Relaxed structures: Ta5NbN6

One point defect at a time was put into Ta5NbN6: N vacancy (site 6 of 6); Nb-on-Ta antisite (site 3 of 5); Nb-on-Ta antisite (site 5 of 5). The perfect cell has 24 atoms. Its lattice was held, and the atoms relaxed.

Ta5NbN6 (Pm), relaxed in r2SCAN+rVV10:
{"group": "Pm", "cell": {"a": 5.199, "b": 2.902, "c": 9.005, "beta": 90.0}, "sites": [["N", "1a", 0.3023, 0, 0.304], ["N", "1a", 0.3029, 0, 0.6945], ["N", "1a", 0.3917, 0, 0.0019], ["N", "1a", 0.8026, 0, 0.1961], ["N", "1a", 0.8089, 0, 0.8035], ["N", "1a", 0.8917, 0, 0.4999], ["Nb", "1b", 0.5012, 0.5, 0.8334], ["Ta", "1a", 0.0007, 0, 0.0001], ["Ta", "1a", 0.4994, 0, 0.4999], ["Ta", "1b", 0.0014, 0.5, 0.6663], ["Ta", "1b", 0.4985, 0.5, 0.1671], ["Ta", "1b", 0.9987, 0.5, 0.3332]]}

A neutral N vacancy (site 6 of 6) in Ta5NbN6 (Pm), 24-atom cell, relaxed in r2SCAN:
23
Lattice="0 -5.8171 0 -5.2076 -2.9085 0.0001 0.0002 -2.9085 -9.0196" pbc="T T T"
Ta -0.023 -5.817 -8.964
Ta -0.016 -2.909 -8.986
Nb -2.618 -7.273 -7.53
Nb -2.618 -4.361 -7.53
N -4.231 -8.726 -7.197
N -4.171 -5.817 -7.219
N -1.55 -2.909 -6.309
Ta -5.205 -10.181 -5.986
Ta -5.205 -7.27 -5.986
Ta -2.58 -8.726 -4.558
Ta -2.555 -5.817 -4.579
N -4.641 -8.726 -4.503
N -4.601 -5.817 -4.491
Ta -5.204 -7.27 -3
Ta -5.204 -4.365 -3
N -1.601 -5.817 -2.783
N -1.587 -2.909 -2.764
N -4.197 -5.817 -1.74
N -4.201 -2.909 -1.744
Ta -2.605 -7.272 -1.522
Ta -2.605 -4.362 -1.522
N -2.05 -5.817 -0.037
N -2.06 -2.909 -0.012

A neutral N vacancy (site 6 of 6) in Ta5NbN6 (Pm), 24-atom cell, relaxed in PBEsol:
23
Lattice="0 -5.7864 0 -5.184 -2.8932 0 0.0001 -2.8932 -8.9792" pbc="T T T"
Ta -0.021 -5.786 -8.924
Ta -0.016 -2.893 -8.941
Nb -2.607 -7.238 -7.497
Nb -2.607 -4.335 -7.497
N -4.201 -8.68 -7.163
N -4.142 -5.786 -7.179
N -1.541 -2.893 -6.29
Ta -5.179 -10.128 -5.959
Ta -5.179 -7.231 -5.959
Ta -2.54 -5.786 -4.569
N -4.625 -8.68 -4.482
Ta -2.57 -8.68 -4.538
N -4.582 -5.786 -4.473
Ta -5.183 -7.231 -2.988
Ta -5.183 -4.342 -2.988
N -1.594 -5.786 -2.77
N -1.579 -2.893 -2.747
N -4.182 -8.68 -1.739
N -4.178 -5.786 -1.737
Ta -2.596 -7.234 -1.513
Ta -2.596 -4.339 -1.513
N -2.048 -5.786 -0.034
N -2.057 -2.893 -0.007

A neutral N vacancy (site 6 of 6) in Ta5NbN6 (Pm), 24-atom cell, relaxed in r2SCAN+rVV10:
23
Lattice="0 -5.8036 0 -5.199 -2.9018 0.0001 0.0001 -2.9018 -9.005" pbc="T T T"
Ta -0.022 -5.804 -8.95
Ta -0.016 -2.902 -8.971
Nb -2.614 -7.255 -7.517
Nb -2.614 -4.352 -7.517
N -4.222 -8.705 -7.184
N -4.164 -5.804 -7.206
N -1.548 -2.902 -6.3
Ta -5.198 -10.157 -5.976
Ta -5.198 -7.254 -5.976
Ta -2.576 -8.705 -4.551
Ta -2.55 -5.804 -4.574
N -4.634 -8.705 -4.495
N -4.595 -5.804 -4.485
Ta -5.195 -7.253 -2.995
Ta -5.195 -4.354 -2.995
N -1.597 -5.804 -2.778
N -1.583 -2.902 -2.759
N -4.189 -5.804 -1.739
N -4.193 -2.902 -1.743
Ta -2.6 -7.255 -1.52
Ta -2.6 -4.352 -1.52
N -2.048 -5.804 -0.037
N -2.058 -2.902 -0.012

A neutral Nb-on-Ta antisite (site 3 of 5) in Ta5NbN6 (Pm), 24-atom cell, relaxed in r2SCAN:
24
Lattice="0 -5.8171 0 -5.2076 -2.9085 0.0001 0.0002 -2.9085 -9.0196" pbc="T T T"
Nb -2.609 -7.269 -7.517
Nb -2.609 -4.365 -7.517
N -4.21 -8.726 -7.247
N -4.214 -5.817 -7.248
N -1.572 -5.817 -6.272
N -1.581 -2.909 -6.262
Ta -0.009 -7.271 -6.011
Ta -0.009 -4.363 -6.011
N -4.642 -8.726 -4.509
N -4.658 -5.817 -4.509
Nb -2.603 -5.817 -4.509
Ta -2.602 -2.909 -4.509
Ta -5.202 -7.271 -3.005
Ta -5.202 -4.363 -3.005
N -1.569 -5.817 -2.733
N -1.577 -2.909 -2.744
N -4.18 -5.817 -1.768
N -4.177 -2.909 -1.769
Ta -2.594 -7.269 -1.507
Ta -2.594 -4.365 -1.507
N -2.037 -5.817 -0.016
Ta -0.002 -5.817 -0.002
N -2.037 -2.909 -0.02
Ta -0.002 -2.909 0

A neutral Nb-on-Ta antisite (site 3 of 5) in Ta5NbN6 (Pm), 24-atom cell, relaxed in PBEsol:
24
Lattice="0 -5.7864 0 -5.184 -2.8932 0 0.0001 -2.8932 -8.9792" pbc="T T T"
Ta -0.001 -5.786 -8.978
Nb -2.596 -7.231 -7.483
Nb -2.596 -4.342 -7.483
N -4.183 -8.68 -7.21
N -4.187 -5.786 -7.212
N -1.566 -5.786 -6.25
N -1.572 -2.893 -6.242
Ta -0.008 -7.233 -5.984
Ta -0.008 -4.34 -5.984
N -4.627 -8.68 -4.49
N -4.639 -5.786 -4.489
Nb -2.592 -5.786 -4.49
Ta -2.59 -2.893 -4.49
Ta -5.179 -7.233 -2.992
Ta -5.179 -4.34 -2.992
N -1.562 -5.786 -2.719
N -1.568 -2.893 -2.727
N -4.159 -5.786 -1.764
N -4.157 -2.893 -1.766
Ta -2.584 -7.231 -1.499
Ta -2.584 -4.342 -1.499
N -2.034 -5.786 -0.011
Ta -0.002 -5.786 -0.001
N -2.034 -2.893 -0.015

A neutral Nb-on-Ta antisite (site 3 of 5) in Ta5NbN6 (Pm), 24-atom cell, relaxed in r2SCAN+rVV10:
24
Lattice="0 -5.8036 0 -5.199 -2.9018 0.0001 0.0001 -2.9018 -9.005" pbc="T T T"
Nb -2.604 -7.252 -7.505
Nb -2.604 -4.355 -7.505
N -4.202 -8.705 -7.234
N -4.206 -5.804 -7.235
N -1.569 -5.804 -6.264
N -1.578 -2.902 -6.253
Ta -0.009 -7.254 -6.001
Ta -0.009 -4.353 -6.001
N -4.636 -8.705 -4.502
N -4.652 -5.804 -4.502
Nb -2.599 -5.804 -4.502
Ta -2.597 -2.902 -4.501
Ta -5.194 -7.254 -3
Ta -5.194 -4.353 -3
N -1.566 -5.804 -2.728
N -1.574 -2.902 -2.738
N -4.172 -5.804 -1.767
N -4.169 -2.902 -1.768
Ta -2.59 -7.252 -1.504
Ta -2.59 -4.355 -1.504
N -2.035 -5.804 -0.015
Ta -0.002 -5.804 -0.002
N -2.035 -2.902 -0.019
Ta -0.002 -2.902 0

A neutral Nb-on-Ta antisite (site 5 of 5) in Ta5NbN6 (Pm), 24-atom cell, relaxed in r2SCAN:
24
Lattice="0 -5.8171 0 -5.2076 -2.9085 0.0001 0.0002 -2.9085 -9.0196" pbc="T T T"
Nb -2.607 -7.271 -7.516
Nb -2.608 -4.363 -7.517
N -4.21 -8.727 -7.25
N -4.21 -5.816 -7.25
N -1.576 -5.819 -6.261
N -1.576 -2.906 -6.261
Ta -0.001 -7.271 -6.008
Ta -0.007 -4.363 -6.015
N -4.639 -8.716 -4.518
N -4.639 -5.826 -4.518
Ta -2.602 -5.817 -4.509
Ta -2.602 -2.909 -4.509
Ta -5.204 -7.271 -3.005
Nb -5.204 -4.363 -3.006
N -1.588 -5.806 -2.742
N -1.588 -2.92 -2.742
N -4.178 -8.715 -1.76
N -4.178 -5.827 -1.76
Ta -2.593 -7.271 -1.51
Ta -2.606 -4.363 -1.501
N -2.035 -5.818 -0.018
Ta -0.002 -5.814 -0.001
N -2.035 -2.908 -0.018
Ta -0.002 -2.912 -0.001

A neutral Nb-on-Ta antisite (site 5 of 5) in Ta5NbN6 (Pm), 24-atom cell, relaxed in PBEsol:
24
Lattice="0 -5.7864 0 -5.184 -2.8932 0 0.0001 -2.8932 -8.9792" pbc="T T T"
Nb -2.594 -7.233 -7.482
Nb -2.595 -4.34 -7.483
N -4.183 -8.681 -7.213
N -4.183 -5.785 -7.213
N -1.568 -5.788 -6.242
N -1.568 -2.891 -6.242
Ta -0.001 -7.233 -5.982
Ta -0.006 -4.34 -5.989
N -4.625 -8.672 -4.496
N -4.625 -5.794 -4.496
Ta -2.591 -5.786 -4.49
Ta -2.591 -2.893 -4.49
Ta -5.181 -7.233 -2.992
Nb -5.181 -4.34 -2.992
N -1.577 -5.777 -2.726
N -1.577 -2.902 -2.726
N -4.158 -8.671 -1.758
N -4.158 -5.795 -1.758
Ta -2.582 -7.233 -1.502
Ta -2.594 -4.34 -1.494
N -2.033 -5.787 -0.013
Ta -0.002 -5.784 0
N -2.033 -2.892 -0.013
Ta -0.002 -2.896 0

A neutral Nb-on-Ta antisite (site 5 of 5) in Ta5NbN6 (Pm), 24-atom cell, relaxed in r2SCAN+rVV10:
24
Lattice="0 -5.8036 0 -5.199 -2.9018 0.0001 0.0001 -2.9018 -9.005" pbc="T T T"
Nb -2.602 -7.254 -7.504
Nb -2.603 -4.353 -7.505
N -4.202 -8.706 -7.237
N -4.202 -5.803 -7.237
N -1.572 -5.806 -6.253
N -1.572 -2.9 -6.253
Ta -0.001 -7.254 -5.998
Ta -0.006 -4.353 -6.006
N -4.633 -8.696 -4.511
N -4.633 -5.813 -4.511
Ta -2.598 -5.804 -4.502
Ta -2.598 -2.902 -4.502
Ta -5.196 -7.254 -3.001
Nb -5.195 -4.353 -3.001
N -1.585 -5.792 -2.736
N -1.585 -2.913 -2.736
N -4.17 -8.695 -1.758
N -4.17 -5.814 -1.758
Ta -2.589 -7.254 -1.508
Ta -2.602 -4.353 -1.498
N -2.034 -5.805 -0.017
Ta -0.002 -5.8 -0.001
N -2.034 -2.901 -0.017
Ta -0.002 -2.905 -0.001
